Computed properties of HfNbV2O8 (Pmmm)

HfNbV2O8 was modelled from TiV3O8 (Pmmm; itself made from VO2 by substitution) by replacing Ti by Hf, then replacing 33.3% of the V by Nb in an ordered pattern.

Structure relaxed by PBEsol in the program VASP. Also run on that structure: PBE+U (GPAW; U = 3.25 eV on V 3d) and r2SCAN (VASP). Relaxed separately: the machine-learned potential PET-OMat-S.

Computing times, on virtual CPUs of a shared server
Method | k-points | One run
PBEsol (VASP) | 11×5×5 | not given
PBE+U (GPAW) | 11×5×5 | 6.6 min on 8 CPUs
r2SCAN (VASP) | 11×5×5 | not given
PET-OMat-S | n/a | under 1 s on 1 CPU
One run is the wall time to compute the 12-atom cell from scratch, at fixed geometry with those k-points, plus any analysis of its bands, orbitals and charges, which differs between methods.

A machine-learned potential finds that this structure, once disturbed, distorts and gains at least 15 meV per atom. The density of states is a broadened average over interpolated bands, and can be 20% or more from the value at the Fermi level itself. PBEsol often misses the gap of magnetic compounds like this one. The spins were started parallel, and another order may lie lower.

The crystal is orthorhombic, Pmmm (No. 47), with a = 3.038 Å, b = 6.554 Å, c = 6.583 Å. Its sites are O 2m (0, 0.304, 0), 2t (1/2, 1/2, 0.292), 2n (0, 0.184, 1/2), 2s (1/2, 0, 0.198); Hf 1g (0, 1/2, 1/2); Nb 1a (0, 0, 0); V 1f (1/2, 1/2, 0), 1d (1/2, 0, 1/2).

Property | Method and value
Formation energy (eV/atom) | PBEsol gives −2.767
Spin moment per atom (μB) | PBEsol gives 0.24, PBE+U gives 0.25, r2SCAN gives 0.25
Volume per atom (Å³) | PBEsol gives 10.92, PET-OMat-S gives 11.61
Density of states within 0.4 eV of E_F (states/eV per atom) | PBEsol gives 0.52, PBE+U gives 0.16, r2SCAN gives 0.36

It has no band gap in PBEsol, and the states at the Fermi level are mainly V d.

At 0 K, PET-OMat-S finds it unstable, with imaginary vibration at the zone centre (down to 271i cm⁻¹).